TaCuGe (Pnma)

The starting structure is a calculated one from the Alexandria database (agm002146551).

Structure relaxed by r2SCAN in our DFT code. Also run on that structure: the hybrid HSE06 (our DFT code). Relaxed separately: PBEsol (our DFT code) and the machine-learned potential PET-OMAD-S.

Computing times, on virtual CPUs of a shared AMD EPYC server
Method | k-points | One run
r2SCAN (our DFT code) | 5×8×4 | 89 s on 1 CPU
r2SCAN (GPAW) | 5×8×4 | not given
PBEsol (our DFT code) | 5×8×4 | 64 s on 1 CPU
HLE17 (VASP) | 5×8×4 | not given
r2SCAN+SOC (our DFT code) | 5×8×4 | 62 s on 4 CPUs
HSE06 (our DFT code) | 5×8×4 | 68 s on 6 CPUs
PET-OMAD-S | n/a | under 1 s on 1 CPU
One run is the wall time to compute the 12-atom cell from scratch, at fixed geometry with those k-points, plus any analysis of its bands, orbitals and charges, which differs between methods.

HSE06 tends to make a metal's bands too wide and its moments too large, so a GGA is often nearer to measurement. The density of states is a broadened average over interpolated bands, and can be 20% or more from the value at the Fermi level itself.

The crystal is orthorhombic (Pnma). Its primitive cell in extended XYZ format, in Å:
12
Lattice="6.3523 0 0 0 3.7122 0 0 0 7.4124" pbc="T T T"
Cu 4.189 0.928 0.548
Cu 2.163 2.784 6.865
Cu 5.339 2.784 4.254
Cu 1.013 0.928 3.159
Ge 4.982 0.928 2.799
Ge 1.37 2.784 4.614
Ge 4.546 2.784 6.505
Ge 1.806 0.928 0.907
Ta 3.28 0.928 4.916
Ta 3.072 2.784 2.497
Ta 6.248 2.784 1.209
Ta 0.104 0.928 6.203

Property | r2SCAN | HSE06 | PBEsol | PET-OMAD-S
Formation energy (eV/atom) | −0.206 | n/a | −0.242 | −0.234
Volume per atom (Å³) | 14.57 | n/a | 14.37 | 14.39
Bulk modulus (GPa) | n/a | n/a | 191 | 167
Density of states within 0.4 eV of E_F (states/eV per atom) | 0.21 | 0.15 | 0.24 | n/a
Shear modulus (GPa) | n/a | n/a | 83 | 64
Debye temperature from elasticity (K) | n/a | n/a | 357 | 314
Highest phonon at Γ (cm⁻¹) | n/a | n/a | 280 | 268

It has no band gap in r2SCAN, and the states at the Fermi level are mainly Ta d. It has none in HSE06 either.

At 0 K, PBEsol finds no imaginary vibration at the zone centre.